Relaxed structures: Mn8Co

Films of Mn8Co were cut with (100), (110) or (101) faces. Each has the bulk's composition, and bare surfaces. Indices refer to the conventional cell of the ordered crystal (I4/mmm). On the cubic axes of the simpler crystal in which Mn and Co aren't told apart, (100) is of the type {110}, (110) is of the type {100} and (101) is of the type {311}. The in-plane lattice was held at the bulk's, and all atoms relaxed.

The (100) surface of Mn8Co (I4/mmm), 11.0 Å film, spin-polarized, relaxed in PBEsol (doubtful):
27
Lattice="3.4486 0 0 0 7.3278 0 0 0 22.8087" pbc="T T F"
Mn 0 0 6.45
Mn 0 2.373 6.512
Mn 0 4.954 6.512
Mn 1.724 1.244 7.718
Co 1.724 3.664 7.676
Mn 1.724 6.084 7.718
Mn 0 2.471 8.872
Mn 0 4.857 8.872
Mn 0 0 8.99
Mn 1.724 3.664 10.099
Mn 1.724 1.21 10.196
Mn 1.724 6.118 10.196
Co 0 0 11.404
Mn 0 2.413 11.404
Mn 0 4.915 11.404
Mn 1.724 1.21 12.613
Mn 1.724 6.118 12.613
Mn 1.724 3.664 12.71
Mn 0 0 13.819
Mn 0 2.471 13.937
Mn 0 4.857 13.937
Mn 1.724 1.244 15.09
Co 1.724 3.664 15.133
Mn 1.724 6.084 15.09
Mn 0 2.373 16.296
Mn 0 4.954 16.296
Mn 0 0 16.359

The (110) surface of Mn8Co (I4/mmm), 10.4 Å film, spin-polarized, relaxed in PBEsol (doubtful):
18
Lattice="5.4609 0.0003 0 -1.0891 3.2721 0 0 0 21.608" pbc="T T F"
Mn 3.381 1.125 6.449
Mn 0.991 2.147 6.449
Mn 0 0 6.487
Co -0.545 1.636 8.234
Mn 1.647 0.548 8.253
Mn 2.724 2.724 8.253
Mn 0 0 9.918
Mn 3.295 1.097 9.897
Mn 1.077 2.176 9.897
Mn 1.621 0.54 11.711
Mn -0.545 1.636 11.69
Mn 2.75 2.733 11.711
Co 0 0 13.374
Mn 3.269 1.088 13.355
Mn 1.103 2.184 13.355
Mn -0.545 1.636 15.121
Mn 1.536 0.511 15.159
Mn 2.836 2.761 15.159
